Relaxed structures: Pb2Sn4S3Se3

In Pb2Sn4S3Se3, every Pb atom was replaced by Ge or Cd. Each began in the structure of Pb2Sn4S3Se3, and the atoms and the lattice relaxed within its symmetry.

Cd2Sn4S3Se3 (P2/m), held on the lattice of Pb2Sn4S3Se3, relaxed in PBEsol (VASP):
{"group": "P2/m", "cell": {"a": 7.235, "b": 4.175, "c": 10.217, "beta": 90.04}, "sites": [["Cd", "1a", 0, 0, 0], ["Cd", "1e", 0.5, 0.5, 0], ["S", "1h", 0.5, 0.5, 0.5], ["S", "2n", 0.1603, 0.5, 0.8336], ["Se", "1c", 0, 0, 0.5], ["Se", "2m", 0.3261, 0, 0.141], ["Sn", "2m", 0.3352, 0, 0.6687], ["Sn", "2n", 0.1602, 0.5, 0.3234]]}
